Relaxed structures: Tl2Ga2S3Te

Hydrostatic pressure was applied to Tl2Ga2S3Te. The atoms and the lattice relaxed at each pressure.

Tl2Ga2S3Te (P3m1), relaxed in LDA (GPAW):
{"group": "P3m1", "cell": {"a": 3.854, "c": 15.779}, "sites": [["Ga", "1a", 0, 0, 0.6676], ["Ga", "1c", "2/3", "1/3", 0.326], ["S", "1a", 0, 0, 0.0831], ["S", "1c", "2/3", "1/3", 0.6078], ["S", "1c", "2/3", "1/3", 0.9105], ["Te", "1a", 0, 0, 0.4106], ["Tl", "1a", 0, 0, 0.8314], ["Tl", "1c", "2/3", "1/3", 0.1629]]}

Tl2Ga2S3Te (P3m1), relaxed in HSE06+D3(BJ) (VASP):
{"group": "P3m1", "cell": {"a": 3.85, "c": 15.889}, "sites": [["Ga", "1a", 0, 0, 0.6664], ["Ga", "1c", "2/3", "1/3", 0.327], ["S", "1a", 0, 0, 0.0847], ["S", "1c", "2/3", "1/3", 0.6074], ["S", "1c", "2/3", "1/3", 0.9088], ["Te", "1a", 0, 0, 0.4115], ["Tl", "1a", 0, 0, 0.8304], ["Tl", "1c", "2/3", "1/3", 0.1638]]}

Tl2Ga2S3Te (P3m1), at 0.5 GPa, relaxed in r2SCAN+D3(BJ) (our DFT code):
{"group": "P3m1", "cell": {"a": 3.888, "c": 16.121}, "sites": [["Ga", "1a", 0, 0, 0.6675], ["Ga", "1c", "2/3", "1/3", 0.3259], ["S", "1a", 0, 0, 0.0855], ["S", "1c", "2/3", "1/3", 0.6105], ["S", "1c", "2/3", "1/3", 0.908], ["Te", "1a", 0, 0, 0.4083], ["Tl", "1a", 0, 0, 0.8299], ["Tl", "1c", "2/3", "1/3", 0.1643]]}

Tl2Ga2S3Te (P3m1), at 0.5 GPa, relaxed in rVV10 (our DFT code):
{"group": "P3m1", "cell": {"a": 3.983, "c": 16.088}, "sites": [["Ga", "1a", 0, 0, 0.6653], ["Ga", "1c", "2/3", "1/3", 0.3279], ["S", "1a", 0, 0, 0.0819], ["S", "1c", "2/3", "1/3", 0.6075], ["S", "1c", "2/3", "1/3", 0.9114], ["Te", "1a", 0, 0, 0.4117], ["Tl", "1a", 0, 0, 0.8324], ["Tl", "1c", "2/3", "1/3", 0.1618]]}

Tl2Ga2S3Te (P3m1), at 0.5 GPa, relaxed in LDA (GPAW):
{"group": "P3m1", "cell": {"a": 3.841, "c": 15.654}, "sites": [["Ga", "1a", 0, 0, 0.6669], ["Ga", "1c", "2/3", "1/3", 0.3267], ["S", "1a", 0, 0, 0.0819], ["S", "1c", "2/3", "1/3", 0.6064], ["S", "1c", "2/3", "1/3", 0.9117], ["Te", "1a", 0, 0, 0.4121], ["Tl", "1a", 0, 0, 0.8316], ["Tl", "1c", "2/3", "1/3", 0.1627]]}

Tl2Ga2S3Te (P3m1), at 0.5 GPa, relaxed in HSE06+D3(BJ) (VASP):
{"group": "P3m1", "cell": {"a": 3.838, "c": 15.774}, "sites": [["Ga", "1a", 0, 0, 0.6658], ["Ga", "1c", "2/3", "1/3", 0.3275], ["S", "1a", 0, 0, 0.0836], ["S", "1c", "2/3", "1/3", 0.6063], ["S", "1c", "2/3", "1/3", 0.9099], ["Te", "1a", 0, 0, 0.4127], ["Tl", "1a", 0, 0, 0.8306], ["Tl", "1c", "2/3", "1/3", 0.1636]]}

Tl2Ga2S3Te (P3m1), at 1 GPa, relaxed in r2SCAN+D3(BJ) (our DFT code):
{"group": "P3m1", "cell": {"a": 3.874, "c": 15.994}, "sites": [["Ga", "1a", 0, 0, 0.6669], ["Ga", "1c", "2/3", "1/3", 0.3265], ["S", "1a", 0, 0, 0.0844], ["S", "1c", "2/3", "1/3", 0.6092], ["S", "1c", "2/3", "1/3", 0.9091], ["Te", "1a", 0, 0, 0.4097], ["Tl", "1a", 0, 0, 0.8301], ["Tl", "1c", "2/3", "1/3", 0.1641]]}

Tl2Ga2S3Te (P3m1), at 1 GPa, relaxed in LDA (GPAW):
{"group": "P3m1", "cell": {"a": 3.828, "c": 15.555}, "sites": [["Ga", "1a", 0, 0, 0.6663], ["Ga", "1c", "2/3", "1/3", 0.3272], ["S", "1a", 0, 0, 0.0809], ["S", "1c", "2/3", "1/3", 0.6053], ["S", "1c", "2/3", "1/3", 0.9126], ["Te", "1a", 0, 0, 0.4134], ["Tl", "1a", 0, 0, 0.8317], ["Tl", "1c", "2/3", "1/3", 0.1625]]}

Tl2Ga2S3Te (P3m1), at 1 GPa, relaxed in HSE06+D3(BJ) (VASP):
{"group": "P3m1", "cell": {"a": 3.825, "c": 15.676}, "sites": [["Ga", "1a", 0, 0, 0.6654], ["Ga", "1c", "2/3", "1/3", 0.3278], ["S", "1a", 0, 0, 0.0827], ["S", "1c", "2/3", "1/3", 0.6054], ["S", "1c", "2/3", "1/3", 0.9108], ["Te", "1a", 0, 0, 0.4138], ["Tl", "1a", 0, 0, 0.8308], ["Tl", "1c", "2/3", "1/3", 0.1633]]}

Tl2Ga2S3Te (P3m1), at 1.5 GPa, relaxed in r2SCAN+D3(BJ) (our DFT code):
{"group": "P3m1", "cell": {"a": 3.862, "c": 15.886}, "sites": [["Ga", "1a", 0, 0, 0.6665], ["Ga", "1c", "2/3", "1/3", 0.3269], ["S", "1a", 0, 0, 0.0833], ["S", "1c", "2/3", "1/3", 0.6082], ["S", "1c", "2/3", "1/3", 0.9101], ["Te", "1a", 0, 0, 0.4108], ["Tl", "1a", 0, 0, 0.8304], ["Tl", "1c", "2/3", "1/3", 0.1638]]}

Tl2Ga2S3Te (P3m1), at 1.5 GPa, relaxed in rVV10 (our DFT code):
{"group": "P3m1", "cell": {"a": 3.951, "c": 15.9}, "sites": [["Ga", "1a", 0, 0, 0.6646], ["Ga", "1c", "2/3", "1/3", 0.3287], ["S", "1a", 0, 0, 0.0802], ["S", "1c", "2/3", "1/3", 0.6056], ["S", "1c", "2/3", "1/3", 0.913], ["Te", "1a", 0, 0, 0.4138], ["Tl", "1a", 0, 0, 0.8325], ["Tl", "1c", "2/3", "1/3", 0.1617]]}

Tl2Ga2S3Te (P3m1), at 1.5 GPa, relaxed in LDA (GPAW):
{"group": "P3m1", "cell": {"a": 3.815, "c": 15.472}, "sites": [["Ga", "1a", 0, 0, 0.666], ["Ga", "1c", "2/3", "1/3", 0.3276], ["S", "1a", 0, 0, 0.0801], ["S", "1c", "2/3", "1/3", 0.6043], ["S", "1c", "2/3", "1/3", 0.9135], ["Te", "1a", 0, 0, 0.4144], ["Tl", "1a", 0, 0, 0.8318], ["Tl", "1c", "2/3", "1/3", 0.1624]]}

Tl2Ga2S3Te (P3m1), at 1.5 GPa, relaxed in HSE06+D3(BJ) (VASP):
{"group": "P3m1", "cell": {"a": 3.814, "c": 15.592}, "sites": [["Ga", "1a", 0, 0, 0.6651], ["Ga", "1c", "2/3", "1/3", 0.3281], ["S", "1a", 0, 0, 0.0818], ["S", "1c", "2/3", "1/3", 0.6047], ["S", "1c", "2/3", "1/3", 0.9117], ["Te", "1a", 0, 0, 0.4146], ["Tl", "1a", 0, 0, 0.831], ["Tl", "1c", "2/3", "1/3", 0.1631]]}

Tl2Ga2S3Te (P3m1), at 2 GPa, relaxed in r2SCAN+D3(BJ) (our DFT code):
{"group": "P3m1", "cell": {"a": 3.849, "c": 15.797}, "sites": [["Ga", "1a", 0, 0, 0.666], ["Ga", "1c", "2/3", "1/3", 0.3273], ["S", "1a", 0, 0, 0.0825], ["S", "1c", "2/3", "1/3", 0.6073], ["S", "1c", "2/3", "1/3", 0.9109], ["Te", "1a", 0, 0, 0.4118], ["Tl", "1a", 0, 0, 0.8304], ["Tl", "1c", "2/3", "1/3", 0.1637]]}

Tl2Ga2S3Te (P3m1), at 2 GPa, relaxed in rVV10 (our DFT code):
{"group": "P3m1", "cell": {"a": 3.935, "c": 15.824}, "sites": [["Ga", "1a", 0, 0, 0.6643], ["Ga", "1c", "2/3", "1/3", 0.3289], ["S", "1a", 0, 0, 0.0795], ["S", "1c", "2/3", "1/3", 0.6048], ["S", "1c", "2/3", "1/3", 0.9137], ["Te", "1a", 0, 0, 0.4146], ["Tl", "1a", 0, 0, 0.8324], ["Tl", "1c", "2/3", "1/3", 0.1617]]}

Tl2Ga2S3Te (P3m1), at 2 GPa, relaxed in LDA (GPAW):
{"group": "P3m1", "cell": {"a": 3.803, "c": 15.402}, "sites": [["Ga", "1a", 0, 0, 0.6656], ["Ga", "1c", "2/3", "1/3", 0.3279], ["S", "1a", 0, 0, 0.0793], ["S", "1c", "2/3", "1/3", 0.6035], ["S", "1c", "2/3", "1/3", 0.9142], ["Te", "1a", 0, 0, 0.4153], ["Tl", "1a", 0, 0, 0.8319], ["Tl", "1c", "2/3", "1/3", 0.1623]]}

Tl2Ga2S3Te (P3m1), at 2 GPa, relaxed in HSE06+D3(BJ) (VASP):
{"group": "P3m1", "cell": {"a": 3.803, "c": 15.52}, "sites": [["Ga", "1a", 0, 0, 0.6647], ["Ga", "1c", "2/3", "1/3", 0.3284], ["S", "1a", 0, 0, 0.0811], ["S", "1c", "2/3", "1/3", 0.604], ["S", "1c", "2/3", "1/3", 0.9124], ["Te", "1a", 0, 0, 0.4154], ["Tl", "1a", 0, 0, 0.831], ["Tl", "1c", "2/3", "1/3", 0.163]]}
